Relaxed structures: Ag2HgGeS2Se2

Films of Ag2HgGeS2Se2 with (110) faces were cut to different thicknesses. Each has the bulk's composition, and bare surfaces. Indices refer to the conventional cell of the ordered crystal (Fmm2). On the tetragonal axes of the simpler crystal in which S and Se aren't told apart, (110) is of the type {100}. The in-plane lattice was held at the bulk's, and all atoms relaxed.

The (110) surface of Ag2HgGeS2Se2 (Fmm2), 5.8 Å film, relaxed in HSE06:
16
Lattice="12.0134 0 0 0 5.7747 0 0 0 18.5082" pbc="T T F"
Se 7.957 1.625 6.29
S 10.683 4.08 6.44
Ge 9.199 3.026 7.579
Ag 11.31 0.176 7.758
Ag 6.573 0.367 7.991
Hg 3.069 2.993 8.797
S 4.528 1.181 9.238
Se 7.632 4.007 9.246
S 10.535 1.976 9.271
Se 1.625 4.924 9.262
Hg 9.076 0.164 9.711
Ag 0.567 2.79 10.517
Ag 5.303 2.981 10.75
Ge 3.193 0.131 10.929
S 4.676 4.851 12.068
Se 1.95 1.532 12.219

The (110) surface of Ag2HgGeS2Se2 (Fmm2), 5.8 Å film, relaxed in PBEsol:
16
Lattice="11.6492 0 0 0 5.7514 0 0 0 18.5082" pbc="T T F"
Se 7.619 1.636 6.352
S 10.341 4.102 6.48
Ge 8.906 3 7.66
Ag 10.93 0.137 7.869
Ag 6.49 0.276 8.102
Hg 2.998 2.988 8.679
Se 1.536 4.939 9.123
S 4.46 1.174 9.19
S 10.285 1.97 9.318
Se 7.36 3.957 9.385
Hg 8.823 0.156 9.829
Ag 0.666 2.868 10.406
Ag 5.105 3.007 10.639
Ge 3.081 0.145 10.848
S 4.516 4.793 12.028
Se 1.795 1.508 12.156

The (110) surface of Ag2HgGeS2Se2 (Fmm2), 5.8 Å film, relaxed in r2SCAN:
16
Lattice="11.8791 0 0 0 5.7843 0 0 0 18.5082" pbc="T T F"
Se 7.805 1.659 6.337
S 10.534 4.105 6.479
Ge 9.089 3.015 7.636
Ag 11.158 0.151 7.844
Ag 6.592 0.297 8.069
Hg 3.05 3.006 8.708
S 4.506 1.176 9.188
Se 1.597 4.962 9.157
S 10.445 1.986 9.32
Se 7.537 3.985 9.351
Hg 8.989 0.156 9.801
Ag 0.652 2.865 10.439
Ag 5.218 3.011 10.665
Ge 3.15 0.148 10.872
S 4.595 4.842 12.029
Se 1.865 1.503 12.172

The (110) surface of Ag2HgGeS2Se2 (Fmm2), 8.6 Å film, relaxed in HSE06:
24
Lattice="12.0134 0 0 0 5.7747 0 0 0 21.3846" pbc="T T F"
Se 7.91 2.252 5.932
S 11.11 3.867 6.588
Ag 7.32 0.287 7.238
Ge 9.363 3.001 7.559
Ag 10.919 0.084 7.76
Hg 3.046 3.011 8.863
Se 7.649 4.288 8.928
Se 1.496 4.863 9.211
S 10.252 1.765 9.257
S 4.537 1.273 9.364
Ge 3.068 0.18 10.692
Hg 8.571 0.18 10.692
Ag 6.101 3.067 10.692
Ag 11.902 3.067 10.692
S 4.537 4.861 12.02
S 10.252 4.369 12.127
Se 1.496 1.271 12.173
Se 7.649 1.846 12.456
Hg 3.046 3.123 12.521
Ag 10.919 0.276 13.625
Ge 9.363 3.133 13.825
Ag 7.32 0.073 14.146
S 11.11 2.267 14.797
Se 7.91 3.882 15.452

The (110) surface of Ag2HgGeS2Se2 (Fmm2), 8.6 Å film, relaxed in PBEsol:
24
Lattice="11.6492 0 0 0 5.7514 0 0 0 21.3846" pbc="T T F"
Se 7.619 2.139 6.072
S 10.75 3.929 6.64
Ag 6.994 0.395 7.605
Ge 9.056 2.995 7.667
Ag 10.589 0.057 7.947
Hg 3.009 2.995 8.902
Se 7.329 4.214 9.051
Se 1.397 4.831 9.149
S 4.534 1.234 9.29
S 10.051 1.805 9.369
Ge 3.009 0.179 10.692
Hg 8.386 0.179 10.692
Ag 0.169 3.055 10.692
Ag 5.616 3.055 10.692
S 10.051 4.305 12.016
S 4.534 4.875 12.094
Se 1.397 1.278 12.235
Se 7.329 1.896 12.334
Hg 3.009 3.115 12.482
Ag 10.589 0.301 13.438
Ge 9.056 3.115 13.718
Ag 6.994 5.715 13.78
S 10.75 2.18 14.744
Se 7.619 3.971 15.313

The (110) surface of Ag2HgGeS2Se2 (Fmm2), 8.6 Å film, relaxed in r2SCAN:
24
Lattice="11.8791 0 0 0 5.7843 0 0 0 21.3846" pbc="T T F"
Se 7.853 2.197 5.968
S 11.009 3.894 6.617
Ag 7.252 0.315 7.373
Ge 9.289 2.977 7.594
Ag 10.787 0.034 7.891
Hg 3.029 3.009 8.873
Se 7.505 4.232 8.95
Se 1.46 4.867 9.189
S 4.536 1.249 9.324
S 10.154 1.771 9.325
Ge 3.051 0.18 10.692
Hg 8.334 0.18 10.692
Ag 5.862 3.072 10.692
Ag 11.874 3.072 10.692
S 10.154 4.373 12.059
S 4.536 4.895 12.06
Se 1.46 1.278 12.195
Se 7.505 1.912 12.434
Hg 3.029 3.135 12.512
Ag 10.787 0.326 13.494
Ge 9.289 3.168 13.79
Ag 7.252 0.045 14.012
S 11.009 2.251 14.767
Se 7.853 3.947 15.416

The (110) surface of Ag2HgGeS2Se2 (Fmm2), 11.5 Å film, relaxed in HSE06:
32
Lattice="12.0134 0 0 0 5.7747 0 0 0 24.2609" pbc="T T F"
Se 7.71 2.241 5.984
S 10.916 3.956 6.405
Ag 7.204 0.292 7.352
Ge 9.26 3.062 7.47
Ag 11.007 0.122 7.676
Hg 3.211 3.009 9.032
Se 7.685 4.281 9.005
S 10.375 1.872 9.129
Se 1.706 4.934 9.196
S 4.66 1.204 9.445
Hg 8.876 0.282 10.448
Ag 11.966 3.332 10.463
Ag 6.031 3.092 10.728
Ge 3.191 0.168 10.827
Se 1.658 1.618 11.904
S 4.433 4.593 12.058
S 10.44 4.518 12.203
Se 7.664 1.719 12.357
Ge 9.197 3.169 13.434
Ag 0.025 0.245 13.533
Ag 5.96 0.005 13.797
Hg 2.869 3.055 13.813
S 10.666 2.133 14.816
S 4.368 1.464 15.132
Se 7.713 4.178 15.065
Hg 9.218 0.327 15.229
Se 1.678 4.831 15.256
Ag 5.001 3.214 16.585
Ge 3.253 0.275 16.791
Ag 1.197 3.044 16.908
S 4.909 5.155 17.856
Se 1.703 1.096 18.277

The (110) surface of Ag2HgGeS2Se2 (Fmm2), 11.5 Å film, relaxed in PBEsol:
32
Lattice="11.6492 0 0 0 5.7514 0 0 0 24.2609" pbc="T T F"
Se 7.388 2.08 6.181
S 10.56 3.97 6.476
Ge 8.955 3.014 7.58
Ag 6.776 0.418 7.836
Ag 10.716 0.011 7.909
Hg 3.155 2.984 9.016
Se 1.598 4.896 9.143
S 10.146 1.848 9.226
Se 7.416 4.19 9.164
S 4.622 1.148 9.355
Hg 8.686 0.225 10.527
Ag 0.029 3.313 10.51
Ge 3.114 0.141 10.792
Ag 5.743 2.944 10.754
Se 1.591 1.631 11.892
S 4.414 4.572 12.058
S 10.239 4.502 12.203
Se 7.416 1.692 12.369
Ag 11.568 0.379 13.507
Ge 8.939 3.182 13.469
Hg 2.861 3.098 13.733
Ag 5.854 0.01 13.751
S 10.447 2.175 14.906
S 4.321 1.475 15.035
Se 7.422 4.178 15.118
Se 1.591 4.885 15.097
Hg 8.979 0.339 15.245
Ag 0.952 2.905 16.425
Ag 4.892 3.312 16.352
Ge 3.13 0.309 16.681
S 4.735 5.105 17.785
Se 1.563 1.243 18.08

The (110) surface of Ag2HgGeS2Se2 (Fmm2), 11.5 Å film, relaxed in r2SCAN:
32
Lattice="11.8791 0 0 0 5.7843 0 0 0 24.2609" pbc="T T F"
Se 7.641 2.166 6.039
S 10.806 3.969 6.515
Ag 7.071 0.328 7.523
Ge 9.155 3.02 7.538
Ag 10.882 0.028 7.928
Hg 3.306 3.014 9.008
Se 7.518 4.219 9.051
Se 1.76 4.932 9.112
S 10.218 1.858 9.248
S 4.73 1.17 9.437
Ag 11.809 3.486 10.341
Hg 8.626 0.256 10.514
Ge 3.201 0.167 10.799
Ag 5.943 3.044 10.848
Se 1.606 1.645 11.77
S 4.39 4.6 12.084
S 10.33 4.527 12.177
Se 7.545 1.697 12.49
Ag 0.003 0.298 13.413
Ge 9.14 3.175 13.462
Hg 2.686 3.087 13.747
Ag 5.869 5.641 13.92
S 10.669 2.172 14.824
S 4.279 1.484 15.013
Se 7.7 4.195 15.148
Se 1.579 4.908 15.21
Hg 9.246 0.328 15.253
Ag 4.942 3.314 16.333
Ge 3.216 0.322 16.723
Ag 1.132 3.014 16.738
S 4.866 5.157 17.745
Se 1.701 1.176 18.222

The (110) surface of Ag2HgGeS2Se2 (Fmm2), 14.4 Å film, relaxed in HSE06:
40
Lattice="12.0134 0 0 0 5.7747 0 0 0 27.1373" pbc="T T F"
Se 7.746 2.281 5.976
S 11.01 3.878 6.44
Ag 7.303 0.294 7.306
Ge 9.313 3.027 7.49
Ag 11.012 0.083 7.654
Hg 3.159 3.03 8.999
Se 7.765 4.317 8.988
S 10.371 1.795 9.144
Se 1.641 4.942 9.188
S 4.617 1.232 9.409
Ag 11.946 3.256 10.453
Hg 8.955 0.173 10.626
Ag 6.07 3.106 10.608
Ge 3.146 0.19 10.779
Se 1.633 1.59 11.946
S 4.469 4.644 11.988
S 10.497 4.409 12.249
Se 7.691 1.829 12.287
Ag 5.957 0.27 13.569
Ag 11.894 0.27 13.569
Hg 2.999 3.157 13.569
Ge 9.2 3.157 13.569
S 10.497 1.905 14.888
Se 7.691 4.485 14.85
S 4.469 1.67 15.149
Se 1.633 4.724 15.191
Ge 3.146 0.349 16.358
Hg 8.955 0.366 16.511
Ag 6.07 3.208 16.53
Ag 11.946 3.058 16.685
S 4.617 5.082 17.728
Se 1.641 1.372 17.949
S 10.371 4.519 17.994
Se 7.765 1.997 18.149
Hg 3.159 3.284 18.138
Ag 11.012 0.456 19.483
Ge 9.313 3.287 19.647
Ag 7.303 0.245 19.831
S 11.01 2.435 20.697
Se 7.746 4.033 21.161

The (110) surface of Ag2HgGeS2Se2 (Fmm2), 14.4 Å film, relaxed in PBEsol:
40
Lattice="11.6492 0 0 0 5.7514 0 0 0 27.1373" pbc="T T F"
Se 7.364 2.171 6.197
S 10.608 3.919 6.506
Ge 8.969 3.016 7.619
Ag 6.825 0.452 7.81
Ag 10.685 0.006 7.885
Hg 3.13 3 9
Se 1.545 4.893 9.127
Se 7.471 4.268 9.176
S 4.61 1.167 9.325
S 10.127 1.804 9.251
Ag 0.092 3.202 10.501
Hg 8.787 0.144 10.722
Ge 3.085 0.157 10.742
Ag 5.763 2.982 10.659
Se 1.572 1.561 11.97
S 4.419 4.598 12.006
S 10.309 4.365 12.242
Se 7.436 1.789 12.303
Ag 5.728 0.268 13.569
Ag 11.542 0.268 13.569
Hg 2.935 3.144 13.569
Ge 8.946 3.144 13.569
Se 7.436 4.499 14.835
S 10.309 1.924 14.896
S 4.419 1.69 15.131
Se 1.572 4.727 15.168
Ge 3.085 0.38 16.395
Hg 8.787 0.393 16.415
Ag 5.763 3.306 16.478
Ag 0.092 3.086 16.637
S 4.61 5.121 17.813
S 10.127 4.484 17.886
Se 1.545 1.395 18.011
Se 7.471 2.02 17.961
Hg 3.13 3.288 18.137
Ag 6.825 0.085 19.328
Ag 10.685 0.531 19.252
Ge 8.969 3.272 19.518
S 10.608 2.369 20.631
Se 7.364 4.117 20.941

The (110) surface of Ag2HgGeS2Se2 (Fmm2), 14.4 Å film, relaxed in r2SCAN:
40
Lattice="11.8791 0 0 0 5.7843 0 0 0 27.1373" pbc="T T F"
Se 7.63 2.22 6.023
S 10.871 3.893 6.464
Ag 7.192 0.321 7.467
Ge 9.202 2.993 7.516
Ag 10.892 0.003 7.807
Hg 3.213 3.029 8.983
Se 7.63 4.26 9.033
Se 1.652 4.933 9.123
S 10.258 1.787 9.194
S 4.654 1.192 9.393
Ag 11.824 3.33 10.391
Hg 8.817 0.12 10.663
Ag 5.925 3.093 10.678
Ge 3.135 0.181 10.756
Se 1.58 1.591 11.882
S 4.414 4.646 12.022
Se 7.603 1.832 12.305
S 10.439 4.414 12.253
Ag 5.872 0.27 13.569
Ag 11.811 0.27 13.569
Hg 2.851 3.162 13.569
Ge 9.133 3.162 13.569
Se 7.603 4.493 14.832
S 10.439 1.911 14.885
S 4.414 1.679 15.116
Se 1.58 4.733 15.255
Ge 3.135 0.359 16.381
Hg 8.817 0.42 16.474
Ag 5.925 3.232 16.459
Ag 11.824 2.994 16.746
S 4.654 5.133 17.744
S 10.258 4.537 17.943
Se 1.652 1.391 18.014
Se 7.63 2.064 18.104
Hg 3.213 3.296 18.154
Ag 10.892 0.537 19.331
Ge 9.202 3.332 19.621
Ag 7.192 0.219 19.671
S 10.871 2.431 20.674
Se 7.63 4.105 21.114
